Relaxed structures: SiGe

In SiGe, one Si atom in 16 (site 3 of 4) was replaced by Mg or Al. All runs used one cell of 32 atoms, in which the atoms and the lattice relaxed.

SiGe (P1), relaxed in PBE (GPAW):
32
Lattice="-6.3536 -1.9897 -6.4554 -7.1441 5.9577 0.0242 0.7952 7.9454 -6.4766" pbc="T T T"
Ge -6.434 5.953 -12.074
Si -6.675 3.967 -10.649
Si -6.674 7.94 -10.648
Ge -9.145 7.941 -10.224
Ge -9.144 11.914 -10.224
Si -9.971 5.956 -9.136
Si -9.97 9.929 -9.135
Si -5.218 3.974 -8.736
Si -5.217 7.947 -8.735
Ge -5.43 1.988 -7.3
Ge -5.429 5.961 -7.3
Ge -5.428 9.934 -7.299
Ge -9.365 1.979 -6.825
Ge -9.363 5.952 -6.824
Ge -2.217 7.941 -6.846
Ge -9.362 9.926 -6.823
Si -3.342 1.985 -6.101
Si -10.487 3.969 -6.078
Si -3.341 5.958 -6.1
Si -3.34 9.931 -6.1
Ge -7.228 1.981 -5.597
Ge -7.227 5.954 -5.596
Ge -7.226 9.927 -5.595
Si -7.468 3.968 -4.171
Si -7.467 7.941 -4.17
Ge -2.794 1.985 -3.77
Ge -2.793 5.958 -3.77
Si -3.62 -0.001 -2.682
Si -3.618 3.972 -2.681
Si -6.011 3.975 -2.258
Si -6.01 7.948 -2.257
Ge -6.222 5.962 -0.821

Mg substituting for Si (site 3 of 4) in SiGe (P1), 1 in 16, relaxed in PBE (GPAW):
32
Lattice="-6.4177 -2.0259 -6.51 -7.1382 6.0275 -0.0397 0.7327 8.0344 -6.4454" pbc="T T T"
Ge -6.552 6.02 -12.146
Si -6.752 4.017 -10.72
Si -6.74 8.025 -10.705
Ge -9.211 8.007 -10.25
Ge -9.028 12.066 -10.112
Si -10.067 6.009 -9.152
Si -10.023 10.054 -9.219
Si -5.285 4.03 -8.794
Si -5.266 8.025 -8.785
Ge -5.486 2.015 -7.375
Ge -5.501 6.029 -7.355
Ge -5.463 10.051 -7.369
Ge -9.435 10.057 -6.888
Ge -9.459 1.845 -6.835
Ge -9.505 6.06 -6.801
Ge -2.31 7.948 -6.81
Si -3.408 2.033 -6.117
Si -3.438 5.982 -6.079
Si -3.403 9.952 -6.088
Mg -10.822 3.918 -6.025
Ge -7.295 1.987 -5.687
Ge -7.312 6.04 -5.661
Ge -7.279 10.065 -5.686
Si -7.402 3.995 -4.283
Si -7.487 8.076 -4.274
Ge -2.804 2.039 -3.771
Ge -2.804 6.041 -3.739
Si -3.598 0.001 -2.707
Si -3.61 4.033 -2.649
Si -6 4.017 -2.361
Si -6.051 8.086 -2.367
Ge -6.379 6.052 -1.112

Al substituting for Si (site 3 of 4) in SiGe (P1), 1 in 16, relaxed in PBE (GPAW):
32
Lattice="-6.3835 -2.0122 -6.5034 -7.1336 5.9926 -0.0089 0.7584 7.9852 -6.4693" pbc="T T T"
Ge -6.498 5.973 -12.134
Si -6.713 3.983 -10.703
Si -6.705 7.965 -10.694
Ge -9.176 7.975 -10.264
Ge -9.134 11.978 -10.222
Si -10.025 5.981 -9.187
Si -9.998 9.982 -9.188
Si -5.258 3.989 -8.778
Si -5.25 7.975 -8.772
Ge -5.459 1.987 -7.357
Ge -5.453 9.986 -7.351
Ge -5.467 5.983 -7.339
Ge -9.397 1.919 -6.866
Ge -9.401 6.04 -6.858
Ge -9.391 10.003 -6.86
Ge -2.274 7.958 -6.827
Si -3.372 2.017 -6.133
Al -10.557 3.968 -6.132
Si -3.392 5.977 -6.097
Si -3.375 9.95 -6.111
Ge -7.256 1.969 -5.65
Ge -7.261 5.99 -5.628
Ge -7.245 9.99 -5.638
Si -7.461 3.969 -4.228
Si -7.471 8 -4.223
Ge -2.802 1.996 -3.782
Ge -2.797 5.99 -3.75
Si -3.613 -0.014 -2.694
Si -3.627 3.979 -2.688
Si -6.022 3.996 -2.319
Si -6.037 7.999 -2.306
Ge -6.254 5.996 -0.93
